Relaxed structures: Mg2Cd5ZnS8

One point defect at a time was put into Mg2Cd5ZnS8: S vacancy (site 6 of 8); Mg interstitial. The perfect cell has 32 atoms. Its lattice was held, and the atoms relaxed.

Mg2Cd5ZnS8 (Cm), relaxed in HSE06:
{"group": "Cm", "cell": {"a": 15.063, "b": 4.083, "c": 14.17, "beta": 118.04}, "sites": [["Cd", "2a", 0.0021, 0, 0.329], ["Cd", "2a", 0.2453, 0, 0.2896], ["Cd", "2a", 0.2526, 0.5, 0.042], ["Cd", "2a", 0.253, 0, 0.7931], ["Cd", "2a", 0.4979, 0, 0.5847], ["Mg", "2a", 0.2511, 0.5, 0.5432], ["Mg", "2a", 0.4995, 0.5, 0.8385], ["S", "2a", 0.1785, 0.5, 0.1712], ["S", "2a", 0.1836, 0, 0.9244], ["S", "2a", 0.1893, 0.5, 0.674], ["S", "2a", 0.1933, 0, 0.4355], ["S", "2a", 0.4354, 0.5, 0.6434], ["S", "2a", 0.4366, 0, 0.3832], ["S", "2a", 0.4448, 0, 0.8942], ["S", "2a", 0.4452, 0.5, 0.1279], ["Zn", "2a", 0.0003, 0.5, 0.0801]]}

A neutral S vacancy (site 6 of 8) in Mg2Cd5ZnS8 (Cm), 32-atom cell, relaxed in HSE06:
31
Lattice="7.5314 2.0414 -0.0015 0 8.1657 0 0.8733 -2.0414 12.5068" pbc="T T T"
S 4.276 6.157 0.895
S 4.259 2.03 0.988
S 0.114 2.036 1.342
S 0.133 6.127 1.323
Mg 6.458 6.132 2.019
Mg 6.467 2.029 2.062
Cd 2.363 6.125 2.544
Cd 2.326 2.023 2.615
S 2.471 -0.042 4.141
S 2.531 4.102 4.109
S 6.146 2.005 4.543
S 6.147 6.133 4.498
Cd 4.82 4.073 5.282
Cd 4.75 8.15 5.287
Mg 0.722 3.93 5.694
Mg 0.705 -0.003 5.817
S 0.862 2.016 7.158
S 4.443 -0.095 7.782
S 4.248 4.182 7.752
Cd 2.582 6.196 8.216
Cd 3.143 1.99 8.426
Cd 7.097 8.196 8.544
Cd 6.533 4.137 8.95
S 6.847 2.005 10.287
S 6.894 6.237 10.29
S 2.558 2.04 10.927
S 2.544 6.15 10.866
Zn 1.373 0.001 11.484
Zn 1.407 4.106 11.476
Cd 4.894 6.183 11.883
Cd 4.911 2.012 11.965

A neutral S vacancy (site 6 of 8) in Mg2Cd5ZnS8 (Cm), 32-atom cell, relaxed in PBEsol (doubtful: it relaxed to a cell whose proportions differ from the given one's by over 8%):
31
Lattice="7.4654 2.0238 0.0047 0.0001 8.0949 -0.0001 0.8759 -2.0239 12.3996" pbc="T T T"
S 4.238 6.106 0.86
S 4.206 2.008 0.978
S 0.127 2.018 1.306
S 0.153 6.076 1.286
Mg 6.409 6.082 2.007
Mg 6.413 2.01 2.051
Cd 2.357 6.071 2.513
Cd 2.297 2.012 2.609
S 2.447 -0.046 4.103
S 2.525 4.077 4.078
S 6.088 1.983 4.525
S 6.105 6.092 4.481
Cd 4.794 4.046 5.243
Cd 4.697 8.079 5.245
Mg 0.739 3.966 5.715
Mg 0.705 -0.043 5.816
S 0.867 2.001 7.123
S 4.416 -0.113 7.731
S 4.21 4.149 7.695
Cd 2.553 6.133 8.138
Cd 3.127 1.963 8.357
Cd 7.048 8.116 8.455
Cd 6.477 4.099 8.885
S 6.797 1.969 10.191
S 6.847 6.193 10.2
S 2.533 2.019 10.833
S 2.517 6.096 10.754
Zn 1.367 0.001 11.372
Zn 1.407 4.066 11.365
Cd 4.847 6.136 11.765
Cd 4.868 1.985 11.855

A neutral S vacancy (site 6 of 8) in Mg2Cd5ZnS8 (Cm), 32-atom cell, relaxed in r2SCAN:
31
Lattice="7.5239 2.0369 0.0022 0 8.1476 0 0.8785 -2.0369 12.4839" pbc="T T T"
S 4.278 6.147 0.879
S 4.254 2.024 0.991
S 0.116 2.03 1.328
S 0.138 6.115 1.308
Mg 6.454 6.12 2.011
Mg 6.462 2.024 2.06
Cd 2.369 6.11 2.528
Cd 2.32 2.017 2.614
S 2.465 -0.048 4.141
S 2.533 4.097 4.108
S 6.141 1.997 4.54
S 6.147 6.123 4.49
Cd 4.82 4.065 5.283
Cd 4.739 8.13 5.289
Mg 0.724 3.928 5.693
Mg 0.701 -0.008 5.819
S 0.866 2.012 7.154
S 4.455 -0.107 7.789
S 4.243 4.179 7.753
Cd 2.56 6.184 8.194
Cd 3.149 1.978 8.421
Cd 7.128 8.179 8.5
Cd 6.529 4.13 8.952
S 6.852 1.988 10.27
S 6.907 6.239 10.272
S 2.537 6.138 10.847
S 2.543 2.034 10.917
Zn 1.371 -0.001 11.462
Zn 1.411 4.1 11.454
Cd 4.891 6.178 11.844
Cd 4.904 2.001 11.935

A neutral Mg interstitial in Mg2Cd5ZnS8 (Cm), 32-atom cell, relaxed in HSE06:
33
Lattice="7.5314 2.0414 -0.0015 0 8.1657 0 0.8733 -2.0414 12.5068" pbc="T T T"
S 4.141 2.059 0.869
S 4.156 6.169 0.954
S 7.537 8.133 1.289
S 7.578 4.13 1.475
Mg 6.367 2.029 1.889
Mg 6.341 6.146 2.067
Cd 2.32 2.05 2.65
Cd 2.214 6.182 2.582
S 2.403 0.003 4.105
S 2.512 4.147 4.075
S 6.07 1.847 4.268
S 6.106 6.074 4.488
Cd 4.851 3.933 4.997
Cd 4.691 8.088 5.237
Mg 0.519 0.146 5.708
Mg 0.702 4.147 5.715
S 1.339 2.13 6.958
S 0.499 6.243 6.989
S 5.512 3.254 7.388
S 4.241 7.672 7.711
Mg 5.136 5.481 8.23
Cd 3.155 3.225 8.448
Cd 2.401 5.857 8.553
Cd 6.34 0.261 8.851
Cd 7.564 3.832 9.038
S 6.693 6.071 10.174
S 6.805 2.005 10.555
S 2.405 2.072 10.848
S 2.367 6.194 11.111
Zn 1.326 4.088 11.518
Zn 1.342 0.028 11.715
Cd 4.78 6.117 11.93
Cd 4.689 2.113 12.006

A neutral Mg interstitial in Mg2Cd5ZnS8 (Cm), 32-atom cell, relaxed in PBEsol:
33
Lattice="7.4654 2.0238 0.0047 0.0001 8.0949 -0.0001 0.8759 -2.0239 12.3996" pbc="T T T"
S 4.067 2.033 0.836
S 4.101 6.138 0.96
S 7.477 8.052 1.254
S 7.515 4.097 1.463
Mg 6.295 2.005 1.834
Mg 6.275 6.098 2.084
Cd 2.296 1.997 2.633
Cd 2.169 6.152 2.564
S 2.477 4.105 4.01
S 2.299 -0.003 4.119
S 5.96 1.771 4.203
S 6.021 6.011 4.511
Cd 4.781 3.858 4.925
Cd 4.572 8.005 5.214
Mg 7.845 2.206 5.743
Mg 0.713 4.099 5.687
S 1.421 2.108 6.923
S 0.525 6.175 6.969
S 5.573 3.186 7.275
S 4.203 7.667 7.687
Mg 5.191 5.459 8.055
Cd 3.233 3.203 8.39
Cd 2.464 5.806 8.469
Cd 6.324 0.26 8.827
Cd 7.564 3.821 8.987
S 6.666 6.033 10.104
S 6.751 2.023 10.492
S 2.398 2.052 10.733
S 2.342 6.138 10.992
Zn 1.319 4.049 11.39
Zn 1.347 0.036 11.611
Cd 4.735 6.051 11.79
Cd 4.639 2.114 11.919

A neutral Mg interstitial in Mg2Cd5ZnS8 (Cm), 32-atom cell, relaxed in r2SCAN:
33
Lattice="7.5239 2.0369 0.0022 0 8.1476 0 0.8785 -2.0369 12.4839" pbc="T T T"
S 4.135 2.056 0.86
S 4.152 6.164 0.954
S 7.525 8.109 1.272
S 7.574 4.123 1.475
Mg 6.36 2.024 1.872
Mg 6.33 6.131 2.071
Cd 2.324 2.041 2.647
Cd 2.201 6.178 2.565
S 2.39 0 4.107
S 2.509 4.146 4.061
S 6.059 1.828 4.248
S 6.096 6.056 4.493
Cd 4.837 3.909 4.991
Cd 4.674 8.071 5.245
Mg 0.498 0.15 5.707
Mg 0.704 4.137 5.701
S 1.376 2.124 6.933
S 0.501 6.224 6.984
S 5.542 3.236 7.376
S 4.221 7.667 7.721
Mg 5.154 5.472 8.219
Cd 3.183 3.215 8.443
Cd 2.412 5.821 8.54
Cd 6.328 0.289 8.845
Cd 7.606 3.821 9.027
S 6.707 6.067 10.155
S 6.806 2.017 10.559
S 2.393 2.058 10.826
S 2.357 6.178 11.096
Zn 1.319 4.077 11.486
Zn 1.343 0.023 11.701
Cd 4.779 6.104 11.891
Cd 4.672 2.116 11.982
